Computed properties of As5SbS4Te5 (P3m1)

This crystal was built from Bi5SbS4Te5 (P3m1; itself made from Bi2Te3 by substitution) by replacing Bi by As.

Method
r2SCAN+D3(BJ): meta-GGA DFT (VASP), gave the structure
rev-vdW-DF2: plane-wave DFT (VASP), relaxed for itself

Computing times, on virtual CPUs of a shared Intel Xeon server
Method | k-points | One run
r2SCAN+D3(BJ) (VASP) | 8×8×1 | not given
r2SCAN+D3(BJ) (GPAW) | 8×8×1 | 22 min on 8 CPUs
rev-vdW-DF2 (VASP) | 8×8×1 | not given
HSE06+D3(BJ) (VASP) | 4×4×1 | not given
One run is the wall time to compute the 15-atom cell from scratch, at fixed geometry with those k-points, plus any analysis of its bands, orbitals and charges, which differs between methods.

A machine-learned potential finds that this structure, once disturbed, distorts and gains at least 12 meV per atom. The formation energy's elemental references include the S8 molecule.

Structure
The crystal is trigonal (P3m1). Its primitive cell in POSCAR format:
As5SbS4Te5
1.0
-1.9528 3.3823 0
-1.9528 -3.3823 0
0 0 28.2763
S Sb Te As
4 1 5 5
Direct
0 0 0.2243
0.3333 0.6667 0.4448
0.3333 0.6667 0.6602
0.3333 0.6667 0.8886
0.6667 0.3333 0.722
0 0 0.7871
0 0 0.997
0.6667 0.3333 0.1241
0.6667 0.3333 0.3344
0.6667 0.3333 0.5469
0 0 0.6039
0 0 0.4017
0.6667 0.3333 0.9315
0.3333 0.6667 0.2676
0.3333 0.6667 0.066

Sb has 3 S at 2.85 and 3 Te at 2.91 Å.

Properties
Property | Method and value
Formation energy (eV/atom) | r2SCAN+D3(BJ) gives −0.020, rev-vdW-DF2 gives −0.073
Volume per atom (Å³) | r2SCAN+D3(BJ) gives 24.90, rev-vdW-DF2 gives 25.04

It has no band gap in r2SCAN+D3(BJ).